Relaxed structures: ZnHfN2

In ZnHfN2, every Zn atom was replaced by Mg, Cd or Hg. Each began in the structure of ZnHfN2, and the atoms and the lattice relaxed within its symmetry.

ZnHfN2 (P3m1), relaxed in HSE06 (our DFT code):
{"group": "P3m1", "cell": {"a": 3.249, "c": 5.296}, "sites": [["Hf", "1b", "1/3", "2/3", 0.4495], ["N", "1a", 0, 0, 0.6338], ["N", "1c", "2/3", "1/3", 0.1964], ["Zn", "1a", 0, 0, 0.9999]]}

ZnHfN2 (P3m1), relaxed in PBEsol (VASP):
{"group": "P3m1", "cell": {"a": 3.229, "c": 5.247}, "sites": [["Hf", "1b", "1/3", "2/3", 0.4485], ["N", "1a", 0, 0, 0.6345], ["N", "1c", "2/3", "1/3", 0.1957], ["Zn", "1a", 0, 0, 0.001]]}

ZnHfN2 (P3m1), relaxed in LDA (our DFT code):
{"group": "P3m1", "cell": {"a": 3.206, "c": 5.191}, "sites": [["Hf", "1b", "1/3", "2/3", 0.4485], ["N", "1a", 0, 0, 0.6364], ["N", "1c", "2/3", "1/3", 0.1924], ["Zn", "1a", 0, 0, 0.0024]]}

ZnHfN2 (P3m1), relaxed in SCAN+rVV10 (VASP):
{"group": "P3m1", "cell": {"a": 3.227, "c": 5.246}, "sites": [["Hf", "1b", "1/3", "2/3", 0.4498], ["N", "1a", 0, 0, 0.6336], ["N", "1c", "2/3", "1/3", 0.1949], ["Zn", "1a", 0, 0, 0.0013]]}

ZnHfN2 (P3m1), relaxed in r2SCAN+D3(BJ)-ATM (our DFT code):
{"group": "P3m1", "cell": {"a": 3.239, "c": 5.269}, "sites": [["Hf", "1b", "1/3", "2/3", 0.4496], ["N", "1a", 0, 0, 0.6351], ["N", "1c", "2/3", "1/3", 0.1945], ["Zn", "1a", 0, 0, 0.0005]]}

ZnHfN2 (P3m1), relaxed in B3PW91 (VASP):
{"group": "P3m1", "cell": {"a": 3.243, "c": 5.298}, "sites": [["Hf", "1b", "1/3", "2/3", 0.4494], ["N", "1a", 0, 0, 0.6328], ["N", "1c", "2/3", "1/3", 0.1979], ["Zn", "1a", 0, 0, 0.9996]]}

ZnHfN2 (P3m1), relaxed in vdW-DF-C09 (SIESTA):
{"group": "P3m1", "cell": {"a": 3.238, "c": 5.289}, "sites": [["Hf", "1b", "1/3", "2/3", 0.4494], ["N", "1a", 0, 0, 0.6341], ["N", "1c", "2/3", "1/3", 0.1957], ["Zn", "1a", 0, 0, 0.0006]]}

MgHfN2 (P3m1), relaxed in HSE06 (our DFT code):
{"group": "P3m1", "cell": {"a": 3.249, "c": 5.429}, "sites": [["Hf", "1b", "1/3", "2/3", 0.4516], ["Mg", "1a", 0, 0, 0.0015], ["N", "1a", 0, 0, 0.6302], ["N", "1c", "2/3", "1/3", 0.1963]]}

MgHfN2 (P3m1), relaxed in PBEsol (VASP):
{"group": "P3m1", "cell": {"a": 3.232, "c": 5.421}, "sites": [["Hf", "1b", "1/3", "2/3", 0.451], ["Mg", "1a", 0, 0, 0.0012], ["N", "1a", 0, 0, 0.6295], ["N", "1c", "2/3", "1/3", 0.1981]]}

MgHfN2 (P3m1), relaxed in LDA (our DFT code):
{"group": "P3m1", "cell": {"a": 3.211, "c": 5.376}, "sites": [["Hf", "1b", "1/3", "2/3", 0.451], ["Mg", "1a", 0, 0, 0.0016], ["N", "1a", 0, 0, 0.6305], ["N", "1c", "2/3", "1/3", 0.1966]]}

MgHfN2 (P3m1), relaxed in SCAN+rVV10 (VASP):
{"group": "P3m1", "cell": {"a": 3.227, "c": 5.399}, "sites": [["Hf", "1b", "1/3", "2/3", 0.452], ["Mg", "1a", 0, 0, 0.002], ["N", "1a", 0, 0, 0.6299], ["N", "1c", "2/3", "1/3", 0.1957]]}

MgHfN2 (P3m1), relaxed in r2SCAN+D3(BJ)-ATM (our DFT code):
{"group": "P3m1", "cell": {"a": 3.243, "c": 5.42}, "sites": [["Hf", "1b", "1/3", "2/3", 0.4517], ["Mg", "1a", 0, 0, 0.0017], ["N", "1a", 0, 0, 0.6307], ["N", "1c", "2/3", "1/3", 0.1956]]}

MgHfN2 (P3m1), relaxed in B3PW91 (VASP):
{"group": "P3m1", "cell": {"a": 3.243, "c": 5.426}, "sites": [["Hf", "1b", "1/3", "2/3", 0.4515], ["Mg", "1a", 0, 0, 0.0014], ["N", "1a", 0, 0, 0.6295], ["N", "1c", "2/3", "1/3", 0.1972]]}

MgHfN2 (P3m1), relaxed in vdW-DF-C09 (SIESTA):
{"group": "P3m1", "cell": {"a": 3.246, "c": 5.465}, "sites": [["Hf", "1b", "1/3", "2/3", 0.4512], ["Mg", "1a", 0, 0, 0.0007], ["N", "1a", 0, 0, 0.6291], ["N", "1c", "2/3", "1/3", 0.1987]]}

CdHfN2 (P3m1), relaxed in HSE06 (our DFT code):
{"group": "P3m1", "cell": {"a": 3.313, "c": 5.726}, "sites": [["Cd", "1a", 0, 0, 0.9892], ["Hf", "1b", "1/3", "2/3", 0.4485], ["N", "1a", 0, 0, 0.6162], ["N", "1c", "2/3", "1/3", 0.2258]]}

CdHfN2 (P3m1), relaxed in PBEsol (VASP):
{"group": "P3m1", "cell": {"a": 3.294, "c": 5.707}, "sites": [["Cd", "1a", 0, 0, 0.9885], ["Hf", "1b", "1/3", "2/3", 0.4476], ["N", "1a", 0, 0, 0.6154], ["N", "1c", "2/3", "1/3", 0.2283]]}

CdHfN2 (P3m1), relaxed in LDA (our DFT code):
{"group": "P3m1", "cell": {"a": 3.27, "c": 5.638}, "sites": [["Cd", "1a", 0, 0, 0.9894], ["Hf", "1b", "1/3", "2/3", 0.4478], ["N", "1a", 0, 0, 0.6174], ["N", "1c", "2/3", "1/3", 0.2252]]}

CdHfN2 (P3m1), relaxed in SCAN+rVV10 (VASP):
{"group": "P3m1", "cell": {"a": 3.29, "c": 5.728}, "sites": [["Cd", "1a", 0, 0, 0.988], ["Hf", "1b", "1/3", "2/3", 0.4485], ["N", "1a", 0, 0, 0.6146], ["N", "1c", "2/3", "1/3", 0.2286]]}

CdHfN2 (P3m1), relaxed in r2SCAN+D3(BJ)-ATM (our DFT code):
{"group": "P3m1", "cell": {"a": 3.304, "c": 5.733}, "sites": [["Cd", "1a", 0, 0, 0.9884], ["Hf", "1b", "1/3", "2/3", 0.4484], ["N", "1a", 0, 0, 0.6163], ["N", "1c", "2/3", "1/3", 0.2265]]}

CdHfN2 (P3m1), relaxed in B3PW91 (VASP):
{"group": "P3m1", "cell": {"a": 3.309, "c": 5.745}, "sites": [["Cd", "1a", 0, 0, 0.9885], ["Hf", "1b", "1/3", "2/3", 0.4483], ["N", "1a", 0, 0, 0.6146], ["N", "1c", "2/3", "1/3", 0.2283]]}

CdHfN2 (P3m1), relaxed in vdW-DF-C09 (SIESTA):
{"group": "P3m1", "cell": {"a": 3.303, "c": 5.747}, "sites": [["Cd", "1a", 0, 0, 0.9878], ["Hf", "1b", "1/3", "2/3", 0.4483], ["N", "1a", 0, 0, 0.6155], ["N", "1c", "2/3", "1/3", 0.228]]}

HgHfN2 (P3m1), unstable to distortion according to a learned potential, relaxed in PBEsol (VASP):
{"group": "P3m1", "cell": {"a": 3.305, "c": 5.827}, "sites": [["Hf", "1b", "1/3", "2/3", 0.4435], ["Hg", "1a", 0, 0, 0.9765], ["N", "1a", 0, 0, 0.6146], ["N", "1c", "2/3", "1/3", 0.2451]]}

HgHfN2 (P3m1), unstable to distortion according to a learned potential, relaxed in r2SCAN (our DFT code):
{"group": "P3m1", "cell": {"a": 3.323, "c": 5.875}, "sites": [["Hf", "1b", "1/3", "2/3", 0.4441], ["Hg", "1a", 0, 0, 0.9749], ["N", "1a", 0, 0, 0.6156], ["N", "1c", "2/3", "1/3", 0.2452]]}

HgHfN2 (P3m1), unstable to distortion according to a learned potential, relaxed in LDA (our DFT code):
{"group": "P3m1", "cell": {"a": 3.282, "c": 5.764}, "sites": [["Hf", "1b", "1/3", "2/3", 0.4436], ["Hg", "1a", 0, 0, 0.9771], ["N", "1a", 0, 0, 0.6167], ["N", "1c", "2/3", "1/3", 0.2423]]}

HgHfN2 (P3m1), unstable to distortion according to a learned potential, relaxed in SCAN+rVV10 (VASP):
{"group": "P3m1", "cell": {"a": 3.3, "c": 5.853}, "sites": [["Hf", "1b", "1/3", "2/3", 0.4438], ["Hg", "1a", 0, 0, 0.9743], ["N", "1a", 0, 0, 0.6144], ["N", "1c", "2/3", "1/3", 0.2471]]}

HgHfN2 (P3m1), unstable to distortion according to a learned potential, relaxed in r2SCAN+D3(BJ)-ATM (our DFT code):
{"group": "P3m1", "cell": {"a": 3.315, "c": 5.862}, "sites": [["Hf", "1b", "1/3", "2/3", 0.4441], ["Hg", "1a", 0, 0, 0.9751], ["N", "1a", 0, 0, 0.6158], ["N", "1c", "2/3", "1/3", 0.2447]]}

HgHfN2 (P3m1), unstable to distortion according to a learned potential, relaxed in B3PW91 (VASP):
{"group": "P3m1", "cell": {"a": 3.321, "c": 5.859}, "sites": [["Hf", "1b", "1/3", "2/3", 0.4445], ["Hg", "1a", 0, 0, 0.9763], ["N", "1a", 0, 0, 0.6142], ["N", "1c", "2/3", "1/3", 0.2448]]}

HgHfN2 (P3m1), unstable to distortion according to a learned potential, relaxed in vdW-DF-C09 (SIESTA):
{"group": "P3m1", "cell": {"a": 3.311, "c": 5.847}, "sites": [["Hf", "1b", "1/3", "2/3", 0.4451], ["Hg", "1a", 0, 0, 0.9781], ["N", "1a", 0, 0, 0.6142], ["N", "1c", "2/3", "1/3", 0.2423]]}

CdHfN2 (P3m1), held on the lattice of ZnHfN2, relaxed in HSE06 (our DFT code):
{"group": "P3m1", "cell": {"a": 3.249, "c": 5.296}, "sites": [["Cd", "1a", 0, 0, 0.9947], ["Hf", "1b", "1/3", "2/3", 0.4492], ["N", "1a", 0, 0, 0.6156], ["N", "1c", "2/3", "1/3", 0.2203]]}

CdHfN2 (P3m1), held on the lattice of ZnHfN2, relaxed in PBEsol (VASP):
{"group": "P3m1", "cell": {"a": 3.229, "c": 5.247}, "sites": [["Cd", "1a", 0, 0, 0.9948], ["Hf", "1b", "1/3", "2/3", 0.4485], ["N", "1a", 0, 0, 0.6142], ["N", "1c", "2/3", "1/3", 0.2222]]}

CdHfN2 (P3m1), held on the lattice of ZnHfN2, relaxed in r2SCAN (our DFT code):
{"group": "P3m1", "cell": {"a": 3.246, "c": 5.281}, "sites": [["Cd", "1a", 0, 0, 0.9945], ["Hf", "1b", "1/3", "2/3", 0.4494], ["N", "1a", 0, 0, 0.6151], ["N", "1c", "2/3", "1/3", 0.2207]]}

CdHfN2 (P3m1), held on the lattice of ZnHfN2, relaxed in LDA (our DFT code):
{"group": "P3m1", "cell": {"a": 3.206, "c": 5.192}, "sites": [["Cd", "1a", 0, 0, 0.9958], ["Hf", "1b", "1/3", "2/3", 0.4487], ["N", "1a", 0, 0, 0.6161], ["N", "1c", "2/3", "1/3", 0.2191]]}

CdHfN2 (P3m1), held on the lattice of ZnHfN2, relaxed in SCAN+rVV10 (VASP):
{"group": "P3m1", "cell": {"a": 3.227, "c": 5.247}, "sites": [["Cd", "1a", 0, 0, 0.9943], ["Hf", "1b", "1/3", "2/3", 0.4496], ["N", "1a", 0, 0, 0.6132], ["N", "1c", "2/3", "1/3", 0.2226]]}

CdHfN2 (P3m1), held on the lattice of ZnHfN2, relaxed in r2SCAN+D3(BJ)-ATM (our DFT code):
{"group": "P3m1", "cell": {"a": 3.239, "c": 5.269}, "sites": [["Cd", "1a", 0, 0, 0.9946], ["Hf", "1b", "1/3", "2/3", 0.4494], ["N", "1a", 0, 0, 0.6152], ["N", "1c", "2/3", "1/3", 0.2205]]}

CdHfN2 (P3m1), held on the lattice of ZnHfN2, relaxed in B3PW91 (VASP):
{"group": "P3m1", "cell": {"a": 3.243, "c": 5.297}, "sites": [["Cd", "1a", 0, 0, 0.9941], ["Hf", "1b", "1/3", "2/3", 0.449], ["N", "1a", 0, 0, 0.6139], ["N", "1c", "2/3", "1/3", 0.2226]]}

CdHfN2 (P3m1), held on the lattice of ZnHfN2, relaxed in vdW-DF-C09 (SIESTA):
{"group": "P3m1", "cell": {"a": 3.238, "c": 5.289}, "sites": [["Cd", "1a", 0, 0, 0.9936], ["Hf", "1b", "1/3", "2/3", 0.4494], ["N", "1a", 0, 0, 0.6147], ["N", "1c", "2/3", "1/3", 0.222]]}
